Relaxed structures: Fe5Pt3

Hydrostatic pressure was applied to Fe5Pt3. The atoms and the lattice relaxed at each pressure.

Fe5Pt3 (I-4m2), spin-polarized, relaxed in PBEsol (VASP):
{"group": "I-4m2", "cell": {"a": 3.712, "c": 15.033}, "sites": [["Fe", "2a", 0, 0, 0], ["Fe", "4e", 0, 0, 0.2487], ["Fe", "4f", 0, 0.5, 0.6293], ["Pt", "2b", 0, 0, 0.5], ["Pt", "4f", 0, 0.5, 0.1292]]}

Fe5Pt3 (I-4m2), at 1.5 GPa, spin-polarized, relaxed in PBEsol (VASP):
{"group": "I-4m2", "cell": {"a": 3.704, "c": 14.98}, "sites": [["Fe", "2a", 0, 0, 0], ["Fe", "4e", 0, 0, 0.2488], ["Fe", "4f", 0, 0.5, 0.6295], ["Pt", "2b", 0, 0, 0.5], ["Pt", "4f", 0, 0.5, 0.1293]]}

Fe5Pt3 (I-4m2), at 3 GPa, spin-polarized, relaxed in PBEsol (VASP):
{"group": "I-4m2", "cell": {"a": 3.697, "c": 14.929}, "sites": [["Fe", "2a", 0, 0, 0], ["Fe", "4e", 0, 0, 0.2489], ["Fe", "4f", 0, 0.5, 0.6297], ["Pt", "2b", 0, 0, 0.5], ["Pt", "4f", 0, 0.5, 0.1293]]}

Fe5Pt3 (I-4m2), at 6 GPa, spin-polarized, relaxed in PBEsol (VASP):
{"group": "I-4m2", "cell": {"a": 3.681, "c": 14.833}, "sites": [["Fe", "2a", 0, 0, 0], ["Fe", "4e", 0, 0, 0.249], ["Fe", "4f", 0, 0.5, 0.6301], ["Pt", "2b", 0, 0, 0.5], ["Pt", "4f", 0, 0.5, 0.1295]]}
